Computed properties of V2S3Se (Pm)

V2S3Se was derived from Sn2S3Se (Pm) by replacing Sn by Hf, then replacing Hf by V.

The geometry is from r2SCAN+rVV10 (our DFT code, 500 eV cutoff) under symmetry constraints. Single-point runs followed with the hybrid HSE06 (our DFT code). Values from rVV10 (our DFT code) follow a separate relaxation.

Computing times, on virtual CPUs of a shared AMD EPYC server
Method | k-points | One run
r2SCAN+rVV10 (our DFT code) | 6×10×6 | 2.5 min on 1 CPU
rVV10 (our DFT code) | 6×10×6 | 97 s on 1 CPU
r2SCAN+rVV10+SOC (VASP) | 6×10×6 | not given
r2SCAN (VASP) | 6×10×6 | not given
OFR2 (VASP) | 6×10×6 | not given
HSE06 (our DFT code) | 6×10×6 | 3.5 min on 8 CPUs
PBEsol+DMFT (w2dynamics) | 10×6×6 | not given
One run is the wall time to compute the 6-atom cell from scratch, at fixed geometry with those k-points, plus any analysis of its bands, orbitals and charges, which differs between methods. DMFT's k-points and times are for primitive cells, which can have fewer atoms, and one run covers its bands and all the iterations of its loop.

r2SCAN+rVV10 tends to overstate a metal's moments. The formation energy's elemental references include the S8 molecule. HSE06 tends to make a metal's bands too wide and its moments too large, so a GGA is often nearer to measurement. The density of states is a broadened average over interpolated bands, and can be 20% or more from the value at the Fermi level itself. Bulk V2S3Se was computed with parallel spins. At its relaxed geometry under rVV10, the lower of two antiparallel starts ends within 15 meV per magnetic atom, so the true order is left open. That test may not hold for r2SCAN+rVV10, which finds much larger moments.

Property | r2SCAN+rVV10 | HSE06 | rVV10
Formation energy (eV/atom) | −1.052 | n/a | −0.900
Spin moment per atom (μB) | 0.35 | 0.34 | 0.23
Volume per atom (Å³) | 18.30 | n/a | 18.49
Bulk modulus (GPa) | n/a | n/a | 41
Density of states at E_F (states/eV per atom) | 0.37 | 0.11 | 0.55
Shear modulus (GPa) | n/a | n/a | 26
Highest phonon at Γ (cm⁻¹) | 402 | n/a | 382

It has no band gap in r2SCAN+rVV10, and the states at the Fermi level are mainly V d. It has none in HSE06 either. Dynamical mean-field theory (PBEsol+DMFT in w2dynamics; U = 4.9 eV and J = 0.64 eV on V d; a static U of 3 eV on S p and 3 eV on Se p) describes the paramagnet at 600 K. Such results depend on U and J, and some true Mott insulators stay metals. The paramagnet is a Fermi liquid. It has a mass enhancement of 1.6 and no large unscreened d moment.

At 0 K, r2SCAN+rVV10 finds no imaginary vibration at the zone centre.

The crystal is monoclinic (Pm). Its primitive cell in extended XYZ format, in Å:
6
Lattice="5.8004 0 0.008 0 3.2551 0 0.0005 0 5.8166" pbc="T T T"
S 4.321 0 3.891
S 4.495 1.628 1.009
S 1.453 1.628 4.848
Se 1.509 0 1.923
V 5.768 0 5.702
V 5.779 1.628 3.073